Relaxed structures: BaLiTeF

Films of BaLiTeF with (100) faces were cut to different thicknesses. Each has the bulk's composition, and bare surfaces. Indices refer to the conventional cell of the ordered crystal (P4/nmm). The in-plane lattice was held at the bulk's, and all atoms relaxed.

BaLiTeF (P4/nmm), relaxed in PBEsol (Quantum ESPRESSO):
{"group": "P4/nmm", "origin": 2, "cell": {"a": 4.467, "c": 9.616}, "sites": [["Ba", "2c", 0.25, 0.25, 0.6481], ["F", "2b", 0.25, 0.75, 0.5], ["Li", "2a", 0.25, 0.75, 0], ["Te", "2c", 0.25, 0.25, 0.1711]]}

The (100) surface of BaLiTeF (P4/nmm), 4.5 Å film, relaxed in PBEsol (Quantum ESPRESSO):
8
Lattice="4.4671 0 0 0 9.6151 0 0 0 15.229" pbc="T T F"
Te 0 1.129 6.072
Li 2.234 9.491 6.63
F 2.234 5.441 6.778
Ba 0 6.514 7.491
Ba 2.234 3.101 7.738
F 0 4.174 8.451
Li 0 0.124 8.599
Te 2.234 8.486 9.157

The (100) surface of BaLiTeF (P4/nmm), 6.7 Å film, relaxed in PBEsol (Quantum ESPRESSO):
12
Lattice="4.4671 0 0 0 9.6151 0 0 0 17.458" pbc="T T F"
Te 0 1.576 6.463
F 2.234 4.992 6.577
Ba 0 6.042 6.643
Li 2.234 0.241 6.651
Li 0 0.064 8.729
Ba 2.234 3.16 8.729
F 0 4.706 8.729
Te 2.234 7.899 8.729
Li 2.234 0.241 10.807
Ba 0 6.042 10.815
F 2.234 4.992 10.881
Te 0 1.576 10.995

The (100) surface of BaLiTeF (P4/nmm), 8.9 Å film, relaxed in PBEsol (Quantum ESPRESSO):
16
Lattice="4.4671 0 0 0 9.6151 0 0 0 19.6871" pbc="T T F"
Te 0 1.746 6.506
Li 2.234 0.369 6.605
F 2.234 5.031 6.617
Ba 0 6.101 6.708
Te 2.234 8.031 8.606
Li 0 0.09 8.665
Ba 2.234 3.306 8.676
F 0 4.8 8.805
F 2.234 4.815 10.882
Ba 0 6.309 11.011
Li 2.234 9.525 11.022
Te 0 1.584 11.081
Ba 2.234 3.514 12.98
F 0 4.585 13.07
Li 0 9.246 13.083
Te 2.234 7.869 13.181
